Relaxed structures from a DFT study of interstitial Na in Sc2O3 (Ia-3)

They can include metastable forms and reference structures, such as a clean host or a free molecule. Learned potentials proposed many of the starting structures, and made any amorphous part.

A periodic cell (NaO48Sc32, charge +1), relaxed in r2SCAN:
81
Lattice="0 0 -9.8336 0 9.8336 0 9.8336 0 0" pbc="T T T"
Sc 4.903 0.001 -9.829
Sc 7.36 2.105 -9.824
Sc 9.828 4.905 -9.822
Sc 2.454 7.724 -9.825
O 3.48 1.287 -8.884
O 6.303 3.619 -8.89
O 1.388 6.195 -8.889
O 8.402 8.506 -8.894
Na 1.272 1.277 -8.55
O 8.904 1.361 -8.546
O 0.936 3.485 -8.532
O 3.621 3.985 -8.475
O 5.85 6.3 -8.539
O 3.985 8.415 -8.521
O 1.278 8.906 -8.461
O 6.193 0.934 -8.435
O 8.54 5.833 -8.433
Sc 4.899 2.447 -7.728
Sc 0 7.362 -7.719
Sc 7.722 0 -7.369
Sc 2.094 4.903 -7.375
Sc 6.998 4.917 -7.373
Sc 2.901 9.709 -7.276
Sc 4.939 7.34 -7.003
Sc 9.711 2.551 -6.919
O 1.288 0.944 -6.341
O 8.495 4.022 -6.263
O 3.618 5.833 -6.312
O 6.208 8.889 -6.303
O 3.984 1.347 -6.203
O 5.829 3.512 -6.206
O 0.931 6.306 -6.203
O 8.895 8.446 -6.209
O 8.414 1.306 -5.84
O 1.348 3.625 -5.837
O 6.306 6.198 -5.846
O 3.561 8.496 -5.807
Sc 2.448 2.095 -4.925
Sc 7.338 2.821 -4.886
Sc 4.905 4.907 -4.918
Sc 9.822 4.933 -4.888
Sc 2.45 7 -4.906
Sc 7.373 7.727 -4.915
Sc 4.934 9.823 -4.894
Sc 9.832 9.831 -4.92
O 6.298 1.287 -3.972
O 3.51 3.62 -3.994
O 8.428 6.204 -3.97
O 1.388 8.543 -3.992
O 0.934 1.39 -3.63
O 8.889 3.52 -3.616
O 3.977 6.306 -3.627
O 5.851 8.431 -3.62
O 3.618 0.933 -3.52
O 6.195 3.976 -3.518
O 1.284 5.852 -3.523
O 8.538 8.897 -3.522
Sc 4.913 2.45 -2.825
Sc 9.819 7.359 -2.833
Sc 2.105 0.001 -2.462
Sc 2.82 4.939 -2.484
Sc 6.989 9.822 -2.466
Sc 7.722 4.906 -2.449
Sc -0.001 2.455 -2.099
Sc 4.907 7.376 -2.1
O 8.505 0.931 -1.421
O 1.304 3.984 -1.406
O 6.201 5.852 -1.394
O 3.613 8.898 -1.378
O 5.829 1.391 -1.283
O 4.018 3.56 -1.327
O 8.894 6.301 -1.286
O 0.928 8.405 -1.317
O 1.36 1.279 -0.917
O 8.445 3.614 -0.928
O 3.52 6.208 -0.935
O 6.302 8.539 -0.928
Sc 9.659 9.661 -0.162
Sc 2.551 2.905 -0.112
Sc 4.93 4.937 0
Sc 7.357 6.99 -0.004

A periodic cell (NaO48Sc32, charge -1), relaxed in r2SCAN:
81
Lattice="0 0 -9.8336 0 9.8336 0 9.8336 0 0" pbc="T T T"
Sc 4.877 0.02 -9.824
Sc 0.015 4.876 -9.817
Sc 2.465 7.721 -9.812
O 3.453 1.307 -8.858
O 6.314 3.638 -8.895
O 1.416 6.167 -8.881
O 8.381 8.517 -8.795
Na 1.176 1.175 -8.668
O 8.844 1.403 -8.542
O 0.982 3.45 -8.533
O 3.647 4.002 -8.479
O 8.563 5.839 -8.463
O 5.858 6.318 -8.547
O 3.986 8.441 -8.507
O 6.167 0.958 -8.424
O 1.299 8.842 -8.435
Sc 4.909 2.466 -7.719
Sc 0.003 7.366 -7.718
Sc 7.721 0.026 -7.377
Sc 2.117 4.907 -7.374
Sc 7.021 4.954 -7.407
Sc 2.89 9.73 -7.275
Sc 9.73 2.564 -6.95
Sc 4.95 7.35 -7.023
O 1.306 0.983 -6.39
O 8.513 4.041 -6.274
O 3.627 5.843 -6.307
O 6.208 8.903 -6.302
O 4.002 1.361 -6.193
O 5.845 3.533 -6.211
O 0.945 6.314 -6.2
O 8.915 8.455 -6.227
O 8.442 1.33 -5.855
O 6.313 6.208 -5.861
O 1.362 3.645 -5.837
O 3.566 8.513 -5.797
Sc 0.024 0.015 -4.962
Sc 4.969 0.002 -4.868
Sc 2.465 2.117 -4.931
Sc 7.351 2.814 -4.889
Sc 4.924 4.924 -4.917
Sc 0.001 4.972 -4.871
Sc 2.433 7.019 -4.885
Sc 7.386 7.748 -4.94
O 6.319 1.29 -3.98
O 3.534 3.627 -3.996
O 8.416 6.235 -3.967
O 1.377 8.56 -4
O 0.959 1.416 -3.673
O 8.528 8.993 -3.686
O 8.904 3.539 -3.631
O 3.98 6.312 -3.63
O 5.873 8.416 -3.605
O 3.639 0.945 -3.526
O 6.209 3.978 -3.527
O 1.292 5.858 -3.522
Sc 4.956 2.431 -2.819
Sc 9.681 7.49 -2.748
Sc 2.121 0.003 -2.474
Sc 2.814 4.949 -2.49
Sc 7.75 4.9 -2.453
Sc 7.091 9.68 -2.349
Sc 0.027 2.464 -2.118
Sc 4.901 7.387 -2.09
O 8.518 1.043 -1.459
O 1.331 3.986 -1.399
O 6.234 5.872 -1.423
O 3.611 8.915 -1.386
O 5.84 1.376 -1.276
O 4.041 3.565 -1.326
O 8.993 6.154 -1.311
O 1.045 8.379 -1.322
O 1.406 1.296 -0.998
O 8.454 3.612 -0.926
O 3.538 6.207 -0.936
O 6.154 8.527 -0.844
Sc 9.526 9.525 -0.314
Sc 7.49 7.09 -0.157
Sc 2.562 2.89 -0.11
Sc 7.368 2.121 -0.002
Sc 4.973 4.968 -0.004

A periodic cell (NaO48Sc32, charge -2, atomic moments summing to 0.8 μB), relaxed in r2SCAN:
81
Lattice="0 0 -9.8336 0 9.8336 0 9.8336 0 0" pbc="T T T"
Sc 4.874 0.018 -9.825
Sc 0.014 4.874 -9.82
Sc 4.975 4.969 -9.831
Sc 2.46 7.725 -9.812
O 3.448 1.301 -8.861
O 6.321 3.639 -8.895
O 1.418 6.165 -8.888
O 8.376 8.512 -8.801
Na 1.177 1.176 -8.666
O 8.847 1.399 -8.549
O 0.979 3.447 -8.538
O 3.653 4.01 -8.469
O 8.563 5.835 -8.466
O 5.862 6.326 -8.549
O 3.983 8.432 -8.511
O 6.166 0.949 -8.423
O 1.291 8.845 -8.439
Sc 4.904 2.463 -7.726
Sc 0.006 7.364 -7.724
Sc 7.726 0.026 -7.381
Sc 2.113 4.902 -7.376
Sc 7.015 4.952 -7.401
Sc 2.895 9.736 -7.27
Sc 4.946 7.356 -7.019
Sc 9.736 2.569 -6.945
O 1.301 0.98 -6.393
O 8.518 4.052 -6.277
O 3.63 5.846 -6.307
O 6.207 8.907 -6.299
O 4.012 1.37 -6.186
O 5.847 3.534 -6.209
O 0.944 6.321 -6.199
O 8.914 8.448 -6.227
O 8.433 1.327 -5.858
O 6.315 6.211 -5.854
O 1.37 3.653 -5.828
O 3.563 8.518 -5.786
Sc 0.021 0.015 -4.965
Sc 4.971 0.008 -4.865
Sc 2.464 2.113 -4.936
Sc 7.356 2.818 -4.894
Sc 4.92 4.919 -4.921
Sc 0.008 4.974 -4.869
Sc 2.439 7.014 -4.887
Sc 7.383 7.757 -4.942
O 6.327 1.289 -3.977
O 3.534 3.63 -3.994
O 8.414 6.237 -3.97
O 1.374 8.562 -4.005
O 0.95 1.417 -3.674
O 8.527 8.999 -3.685
O 8.908 3.541 -3.633
O 3.986 6.312 -3.628
O 5.87 8.415 -3.602
O 3.641 0.945 -3.518
O 6.212 3.985 -3.526
O 1.29 5.863 -3.514
Sc 4.955 2.438 -2.824
Sc 9.682 7.49 -2.756
Sc 2.116 0.006 -2.477
Sc 2.818 4.944 -2.484
Sc 7.758 4.898 -2.456
Sc 7.084 9.681 -2.349
Sc 0.027 2.459 -2.115
Sc 4.899 7.382 -2.083
O 8.513 1.037 -1.463
O 1.326 3.982 -1.407
O 6.237 5.869 -1.425
O 3.612 8.913 -1.393
O 5.835 1.371 -1.276
O 4.052 3.562 -1.321
O 8.999 6.156 -1.313
O 1.04 8.375 -1.327
O 1.401 1.29 -0.995
O 8.448 3.611 -0.927
O 3.541 6.206 -0.931
O 6.156 8.525 -0.839
Sc 9.526 9.524 -0.313
Sc 7.491 7.082 -0.157
Sc 2.567 2.894 -0.104
Sc 7.365 2.115 0

A periodic cell (NaO48Sc32, atomic moments summing to 0.7 μB), relaxed in r2SCAN:
81
Lattice="0 0 -9.8336 0 9.8336 0 9.8336 0 0" pbc="T T T"
Sc 4.886 0.006 -9.819
Sc 7.36 2.116 -9.826
Sc 0.002 4.889 -9.817
Sc 4.946 4.949 -9.832
Sc 2.457 7.715 -9.811
O 3.457 1.293 -8.867
O 6.301 3.628 -8.887
O 1.4 6.171 -8.877
O 8.371 8.501 -8.811
Na 1.195 1.196 -8.632
O 8.852 1.377 -8.543
O 0.956 3.458 -8.532
O 3.629 3.989 -8.476
O 5.862 6.311 -8.545
O 3.984 8.427 -8.509
O 6.169 0.946 -8.424
O 8.547 5.827 -8.441
O 1.28 8.854 -8.448
Sc 4.897 2.453 -7.718
Sc 9.829 7.361 -7.709
Sc 7.713 0.012 -7.366
Sc 2.103 4.897 -7.371
Sc 7.006 4.928 -7.383
Sc 2.884 9.72 -7.276
Sc 4.942 7.343 -7.011
Sc 9.717 2.549 -6.94
O 1.291 0.958 -6.367
O 8.502 4.025 -6.264
O 3.621 5.834 -6.308
O 6.201 8.891 -6.294
O 3.987 1.35 -6.193
O 5.833 3.517 -6.2
O 0.935 6.303 -6.196
O 8.901 8.448 -6.207
O 8.425 1.314 -5.839
O 1.347 3.63 -5.835
O 6.307 6.199 -5.85
O 3.559 8.504 -5.8
Sc 0.006 0.006 -4.935
Sc 2.451 2.106 -4.925
Sc 7.342 2.812 -4.881
Sc 4.911 4.912 -4.913
Sc 9.824 4.948 -4.875
Sc 2.439 7.008 -4.897
Sc 7.379 7.733 -4.923
Sc 4.948 9.826 -4.877
O 6.31 1.278 -3.959
O 3.515 3.624 -3.99
O 8.418 6.217 -3.961
O 1.381 8.548 -3.997
O 0.944 1.402 -3.654
O 8.89 3.53 -3.622
O 3.972 6.307 -3.625
O 5.862 8.421 -3.608
O 8.535 8.938 -3.597
O 3.627 0.938 -3.521
O 6.198 3.973 -3.516
O 1.278 5.864 -3.513
Sc 4.928 2.441 -2.816
Sc 9.763 7.418 -2.791
Sc 2.113 -0.001 -2.464
Sc 2.809 4.943 -2.481
Sc 7.733 4.902 -2.443
Sc 7.033 9.765 -2.406
Sc 0.01 2.46 -2.11
Sc 4.9 7.38 -2.091
O 8.499 1.013 -1.451
O 1.312 3.986 -1.397
O 6.214 5.863 -1.404
O 3.615 8.902 -1.378
O 5.826 1.382 -1.274
O 4.022 3.56 -1.321
O 8.936 6.228 -1.287
O 1.012 8.372 -1.324
O 1.375 1.281 -0.973
O 8.445 3.617 -0.922
O 3.528 6.203 -0.933
O 6.226 8.536 -0.886
Sc 9.562 9.562 -0.261
Sc 2.545 2.885 -0.106
Sc 7.417 7.034 -0.059

A periodic cell (NaO48Sc32, charge -2, atomic moments summing to 0.7 μB), relaxed in r2SCAN:
81
Lattice="0 0 -9.8336 0 9.8336 0 9.8336 0 0" pbc="T T T"
Sc 2.493 7.712 -9.827
Sc 7.361 7.076 -9.733
Sc 0.24 0.174 -9.643
Sc 2.264 2.803 -9.584
Sc 5.234 9.539 -9.55
O 6.328 3.627 -8.89
O 1.427 6.205 -8.909
O 8.591 8.585 -8.912
O 8.79 1.421 -8.518
O 5.82 6.232 -8.524
O 3.941 8.415 -8.483
O 6.236 0.993 -8.366
O 1.513 1.402 -8.413
O 0.784 3.769 -8.444
O 3.596 3.939 -8.408
O 8.535 5.899 -8.42
O 1.352 8.735 -8.38
Sc 4.941 2.452 -7.725
Sc 0.026 7.369 -7.712
Sc 2.768 0.101 -7.434
Sc 7.062 4.898 -7.37
Sc 2.115 4.957 -7.351
Sc 7.736 9.765 -7.411
Sc 0.184 2.314 -7.092
Sc 4.995 7.432 -7.015
O 8.586 3.994 -6.297
O 3.669 5.863 -6.302
O 3.993 1.418 -6.194
O 5.897 3.531 -6.196
O 0.976 6.299 -6.179
O 8.895 8.403 -6.184
O 6.241 8.94 -6.214
O 1.364 0.804 -6.057
O 8.513 1.272 -5.864
O 6.358 6.22 -5.854
O 1.456 3.587 -5.834
O 3.581 8.535 -5.785
Sc 7.479 2.811 -4.974
Sc 4.953 4.937 -4.951
Sc 4.928 0.006 -4.898
Sc 2.486 2.075 -4.862
Sc 0.042 4.883 -4.922
Sc 2.51 7.015 -4.912
Sc 7.398 7.724 -4.882
Sc 9.817 9.814 -4.885
O 6.383 1.312 -3.999
O 3.607 3.631 -3.989
O 8.488 6.197 -3.967
O 1.383 8.478 -3.976
O 0.926 1.354 -3.599
O 8.947 3.517 -3.621
O 6.293 4.033 -3.567
O 4.017 6.291 -3.614
O 5.874 8.455 -3.617
O 1.327 5.818 -3.495
O 8.569 8.859 -3.482
O 3.671 0.959 -3.447
Sc 5.08 2.55 -2.899
Sc 0.023 7.351 -2.77
Sc 2.077 9.728 -2.521
Sc 7.098 0.026 -2.435
Sc 2.845 4.869 -2.421
Sc 7.766 4.945 -2.435
Sc 0.048 2.454 -2.102
Sc 4.958 7.364 -2.115
O 8.646 0.963 -1.353
O 6.224 5.829 -1.364
O 3.697 8.856 -1.372
O 5.948 1.381 -1.308
O 4.052 3.486 -1.327
O 1.305 3.991 -1.319
O 8.889 6.349 -1.275
O 0.993 8.457 -1.264
O 1.546 1.313 -1.098
Na 3.776 1.254 -1.127
O 6.431 8.501 -1.039
O 8.453 3.652 -0.946
O 3.548 6.171 -0.938
Sc 7.402 2.126 -0.005
Sc 4.918 4.868 0.001
Sc 9.823 4.989 0.001

A periodic cell (NaO96Sc64, charge +1), relaxed in r2SCAN:
161
Lattice="-9.8336 -9.8336 0 -9.8336 0 -9.8336 0 -9.8336 -9.8336" pbc="T T T"
O -11.262 -11.149 -18.734
Na -18.384 -18.382 -18.384
O -13.816 -13.358 -18.379
O -16.042 -15.677 -18.312
Sc -12.644 -14.756 -17.209
Sc -11.941 -9.829 -17.208
Sc -14.755 -12.292 -16.857
Sc -9.949 -7.278 -16.76
O -16.046 -13.822 -16.153
O -8.54 -8.891 -16.179
O -10.77 -11.217 -16.05
O -13.461 -10.771 -16.146
O -15.677 -18.313 -16.042
O -13.823 -16.153 -16.046
O -18.313 -16.041 -15.677
O -13.36 -13.466 -15.694
O -11.243 -8.525 -15.68
Sc -12.293 -16.857 -14.755
Sc -14.753 -14.753 -14.754
Sc -17.209 -12.644 -14.757
Sc -12.294 -11.943 -14.757
Sc -9.829 -9.838 -14.759
Sc -7.379 -7.735 -14.757
O -13.358 -18.378 -13.815
O -16.153 -16.046 -13.824
O -11.232 -13.465 -13.813
O -8.444 -11.126 -13.828
O -13.361 -8.551 -13.815
O -10.771 -16.147 -13.461
O -15.694 -13.36 -13.466
O -13.814 -11.231 -13.465
O -8.898 -8.44 -13.478
O -10.778 -6.312 -13.461
O -13.466 -15.694 -13.361
O -18.379 -13.815 -13.357
O -8.551 -13.816 -13.361
O -11.123 -10.768 -13.367
O -6.209 -8.898 -13.364
Sc -14.757 -17.209 -12.644
Sc -9.841 -12.291 -12.647
Sc -16.857 -14.755 -12.293
Sc -11.944 -14.756 -12.294
Sc -12.647 -9.841 -12.291
Sc -7.731 -9.837 -12.298
Sc -2.838 -9.839 -12.31
Sc -11.939 -4.923 -12.289
Sc -9.83 -17.208 -11.94
Sc -14.756 -12.293 -11.944
Sc -4.923 -12.288 -11.939
Sc -9.837 -7.379 -11.943
O -11.15 -18.733 -11.261
O -8.525 -15.68 -11.242
O -13.465 -13.814 -11.232
O -16.05 -10.769 -11.219
O -6.207 -10.771 -11.233
O -11.13 -8.897 -11.231
O -8.547 -5.858 -11.233
O -10.769 -13.367 -11.123
O -18.734 -11.261 -11.15
O -8.898 -11.231 -11.13
O -13.828 -8.443 -11.126
O -3.983 -8.441 -11.123
O -5.858 -6.313 -11.128
O -10.775 -3.519 -11.126
O -11.218 -16.05 -10.77
O -16.147 -13.461 -10.771
O -6.312 -13.461 -10.777
O -13.367 -11.124 -10.769
O -3.52 -11.127 -10.775
O -8.444 -8.55 -10.78
O -11.232 -6.207 -10.771
Sc -7.278 -16.76 -9.949
Sc -9.839 -14.758 -9.829
Sc -12.291 -12.647 -9.841
Sc -17.208 -11.94 -9.83
Sc -7.38 -11.943 -9.837
Sc -14.758 -9.829 -9.839
Sc -9.838 -9.838 -9.838
Sc -4.921 -9.838 -9.834
Sc -12.297 -7.73 -9.838
Sc -2.465 -7.726 -9.831
Sc -7.38 -7.029 -9.838
Sc -9.834 -4.92 -9.838
Sc -4.924 -4.923 -9.843
Sc -12.309 -2.838 -9.84
O -8.441 -13.477 -8.898
O -11.233 -11.129 -8.898
O -6.313 -8.55 -8.899
O -16.178 -8.539 -8.891
O -13.364 -6.208 -8.898
O -3.523 -6.211 -8.9
O -8.443 -3.624 -8.898
O -13.816 -13.361 -8.551
O -0.921 -8.467 -8.551
O -8.899 -6.313 -8.551
O -8.892 -16.178 -8.539
O -15.68 -11.243 -8.526
O -5.858 -11.232 -8.548
O -10.781 -8.444 -8.549
O -8.551 -0.921 -8.468
O -11.127 -13.827 -8.444
O -8.55 -10.781 -8.444
O -13.478 -8.898 -8.44
O -3.625 -8.898 -8.443
O -6.208 -5.857 -8.444
O -11.123 -3.982 -8.442
Sc -9.838 -12.297 -7.73
Sc -14.757 -7.379 -7.736
Sc -4.925 -7.382 -7.731
Sc -9.831 -2.464 -7.726
Sc -7.736 -14.756 -7.378
Sc -11.944 -9.836 -7.379
Sc -7.03 -9.838 -7.38
Sc -7.731 -4.924 -7.382
Sc -2.835 -4.908 -7.388
Sc -16.761 -9.949 -7.279
Sc -9.838 -7.379 -7.03
Sc -4.893 -2.49 -7.014
O -13.461 -10.778 -6.312
O -8.551 -8.899 -6.313
O -11.128 -5.858 -6.313
O -1.329 -5.807 -6.276
O -6.211 -3.987 -6.312
O -8.899 -13.363 -6.208
O -10.772 -11.231 -6.207
O -5.858 -8.444 -6.208
O -3.989 -6.313 -6.21
O -8.901 -3.522 -6.21
O -6.313 -11.128 -5.859
O -11.233 -8.547 -5.858
O -8.445 -6.207 -5.859
O -3.525 -3.632 -5.853
O -6.276 -1.329 -5.808
Sc -12.289 -11.939 -4.923
Sc -9.838 -9.834 -4.921
Sc -4.923 -9.843 -4.924
Sc -7.382 -7.731 -4.925
Sc -2.491 -7.013 -4.893
Sc -9.843 -4.923 -4.923
Sc -4.925 -4.924 -4.925
Sc -0.003 -4.894 -4.891
Sc -7.388 -2.833 -4.908
Sc -4.892 -0.002 -4.894
O -8.442 -11.122 -3.983
O -6.313 -6.21 -3.988
O -1.404 -3.627 -3.977
O -8.898 -8.443 -3.625
O -5.853 -3.524 -3.633
O -3.978 -1.403 -3.628
O -11.127 -10.774 -3.52
O -6.211 -8.9 -3.523
O -3.633 -5.854 -3.525
Sc -9.84 -12.309 -2.837
Sc -4.908 -7.388 -2.834
Sc -7.727 -9.831 -2.465
Sc -7.013 -4.893 -2.491
O -3.628 -3.978 -1.404
O -5.807 -6.276 -1.329
O -8.467 -8.551 -0.921
Sc -0.163 -0.162 -0.163
Sc -4.894 -4.891 -0.002

A periodic cell (NaO96Sc64, charge -1), relaxed in r2SCAN:
161
Lattice="-9.8336 -9.8336 0 -9.8336 0 -9.8336 0 -9.8336 -9.8336" pbc="T T T"
O -11.288 -11.154 -18.621
Na -18.495 -18.495 -18.494
O -13.818 -13.353 -18.381
O -16.033 -15.675 -18.307
Sc -12.64 -14.728 -17.238
Sc -11.954 -9.817 -17.207
Sc -14.751 -12.3 -16.874
Sc -9.942 -7.281 -16.772
O -8.545 -8.882 -16.199
O -16.05 -13.823 -16.144
O -13.47 -10.773 -16.138
O -15.675 -18.308 -16.032
O -13.824 -16.146 -16.05
O -10.766 -11.222 -16.016
O -18.307 -16.033 -15.674
O -13.359 -13.464 -15.693
O -11.232 -8.521 -15.659
Sc -12.3 -16.875 -14.751
Sc -14.754 -14.754 -14.753
Sc -12.299 -11.941 -14.758
Sc -9.833 -9.835 -14.765
Sc -7.373 -7.73 -14.759
Sc -17.239 -12.64 -14.727
Sc -4.867 -9.832 -14.698
O -13.352 -18.382 -13.817
O -16.145 -16.051 -13.823
O -11.235 -13.461 -13.815
O -8.447 -11.129 -13.829
O -13.361 -8.554 -13.816
O -10.772 -16.139 -13.469
O -15.693 -13.36 -13.462
O -13.815 -11.235 -13.46
O -8.896 -8.44 -13.485
O -10.775 -6.316 -13.464
O -13.463 -15.694 -13.359
O -18.381 -13.819 -13.351
O -8.553 -13.817 -13.361
O -11.124 -10.767 -13.361
O -6.211 -8.903 -13.359
Sc -9.845 -12.295 -12.652
Sc -14.728 -17.239 -12.639
Sc -16.874 -14.751 -12.299
Sc -11.941 -14.759 -12.298
Sc -12.652 -9.846 -12.294
Sc -7.74 -9.841 -12.302
Sc -11.929 -4.94 -12.287
Sc -2.753 -9.981 -12.193
Sc -9.816 -17.207 -11.954
Sc -14.758 -12.299 -11.94
Sc -4.939 -12.289 -11.928
Sc -9.837 -7.389 -11.946
O -11.154 -18.622 -11.287
O -8.521 -15.66 -11.232
O -13.461 -13.816 -11.234
O -18.621 -11.288 -11.153
O -16.016 -10.767 -11.222
O -6.258 -10.772 -11.232
O -11.133 -8.916 -11.236
O -8.54 -5.893 -11.234
O -10.697 -3.681 -11.151
O -10.767 -13.362 -11.124
O -8.916 -11.238 -11.132
O -3.989 -8.462 -11.109
O -13.83 -8.448 -11.128
O -5.85 -6.321 -11.128
O -11.221 -16.017 -10.766
O -16.138 -13.47 -10.771
O -6.316 -13.465 -10.775
O -13.361 -11.125 -10.767
O -8.448 -8.562 -10.783
O -11.233 -6.259 -10.771
O -3.681 -11.153 -10.696
Sc -12.193 -2.753 -9.981
Sc -7.281 -16.773 -9.942
Sc -4.926 -4.928 -9.851
Sc -9.834 -14.766 -9.832
Sc -12.295 -12.653 -9.845
Sc -17.207 -11.955 -9.816
Sc -7.388 -11.947 -9.837
Sc -14.765 -9.833 -9.834
Sc -9.843 -9.843 -9.842
Sc -4.955 -9.825 -9.833
Sc -12.303 -7.741 -9.84
Sc -2.47 -7.713 -9.836
Sc -7.377 -7.036 -9.844
Sc -9.833 -4.955 -9.825
Sc -14.699 -4.867 -9.831
O -8.44 -13.485 -8.895
O -11.238 -11.133 -8.916
O -16.2 -8.545 -8.881
O -6.346 -8.542 -8.877
O -13.359 -6.211 -8.902
O -3.532 -6.203 -8.896
O -8.431 -3.661 -8.889
O -13.817 -13.362 -8.553
O -10.784 -8.449 -8.56
O -8.882 -16.2 -8.544
O -15.66 -11.233 -8.521
O -5.892 -11.235 -8.54
O -0.994 -8.426 -8.527
O -8.878 -6.346 -8.542
O -11.11 -3.989 -8.461
O -11.129 -13.83 -8.447
O -8.561 -10.784 -8.448
O -13.486 -8.896 -8.439
O -3.661 -8.891 -8.43
O -6.205 -5.855 -8.449
O -8.528 -0.995 -8.426
Sc -9.841 -12.303 -7.739
Sc -14.76 -7.373 -7.729
Sc -4.931 -7.384 -7.728
Sc -9.836 -2.47 -7.712
Sc -7.73 -14.76 -7.372
Sc -11.947 -9.838 -7.388
Sc -7.035 -9.845 -7.376
Sc -7.728 -4.932 -7.383
Sc -2.834 -4.914 -7.386
Sc -16.772 -9.942 -7.28
Sc -9.845 -7.377 -7.034
Sc -4.898 -2.486 -7.012
O -10.772 -11.233 -6.257
O -13.465 -10.776 -6.315
O -8.542 -8.879 -6.345
O -11.129 -5.85 -6.32
O -1.328 -5.804 -6.273
O -6.21 -3.993 -6.313
O -8.903 -13.36 -6.21
O -5.854 -8.45 -6.205
O -3.993 -6.315 -6.209
O -8.897 -3.532 -6.201
O -11.235 -8.541 -5.891
O -8.449 -6.206 -5.854
O -3.532 -3.638 -5.866
O -6.321 -11.129 -5.849
O -6.274 -1.329 -5.803
Sc -9.825 -9.834 -4.954
Sc -9.832 -14.699 -4.866
Sc -12.288 -11.929 -4.939
Sc -4.927 -9.852 -4.926
Sc -7.383 -7.729 -4.931
Sc -2.486 -7.013 -4.896
Sc -9.851 -4.927 -4.927
Sc -4.92 -4.921 -4.92
Sc -7.387 -2.834 -4.913
O -8.462 -11.11 -3.989
O -6.314 -6.21 -3.992
O -1.431 -3.614 -3.972
O -11.152 -10.698 -3.68
O -8.89 -8.432 -3.66
O -5.866 -3.532 -3.637
O -3.973 -1.431 -3.612
O -6.202 -8.897 -3.531
O -3.637 -5.867 -3.531
Sc -9.981 -12.194 -2.752
Sc -4.913 -7.387 -2.833
Sc -7.713 -9.837 -2.47
Sc -7.012 -4.898 -2.486
O -3.613 -3.973 -1.43
O -5.804 -6.274 -1.328
O -8.426 -8.528 -0.993
Sc -0.305 -0.305 -0.305
